Crystal record: TaCrMoN3 (Pmn21)

This crystal was derived from TaWMoN3 (Pmn21; itself made from WN by substitution) by replacing W by Cr.

The geometry is from PBEsol (VASP, 520 eV cutoff) under symmetry constraints. Values from the machine-learned potential SevenNet-l3i5 follow a separate relaxation.

Computing times, on virtual CPUs of a shared server
Method | k-points | One run
PBEsol (VASP) | 12×4×7 | 3.5 min on 6 CPUs
SevenNet-l3i5 | n/a | 1.3 s on 1 CPU
One run is the wall time to compute the 12-atom cell from scratch, at fixed geometry with those k-points, plus any analysis of its bands, orbitals and charges, which differs between methods.

The density of states is a broadened average over interpolated bands, and can be 20% or more from the value at the Fermi level itself. Bulk TaCrMoN3 was computed with parallel spins. At its relaxed geometry under PBEsol, one antiparallel start ends about 40 meV per magnetic atom higher, and no other order was tried.

Property | Method and value
Formation energy (eV/atom) | PBEsol gives −0.796, SevenNet-l3i5 gives −0.522
Spin moment per atom (μB) | PBEsol gives 0.19
Volume per atom (Å³) | PBEsol gives 9.65, SevenNet-l3i5 gives 10.08
Density of states within 0.4 eV of E_F (states/eV per atom) | PBEsol gives 0.50

It has no band gap in PBEsol, and the states at the Fermi level are mainly Cr d.

At 0 K, SevenNet-l3i5 finds it unstable against strain.

{"space_group": "Pmn21 (No. 31)", "abc_angstrom": [2.857, 8.257, 4.907], "angles": [90, 90, 90], "sites": [["N", "2a", 0, 0.1741, 0.3341], ["N", "2a", 0, 0.4949, 0.3239], ["N", "2a", 0, 0.8255, 0.3367], ["Mo", "2a", 0, 0.6589, 0.9981], ["Ta", "2a", 0, 0.0021, 0.0009], ["Cr", "2a", 0, 0.3326, 0.0063]]}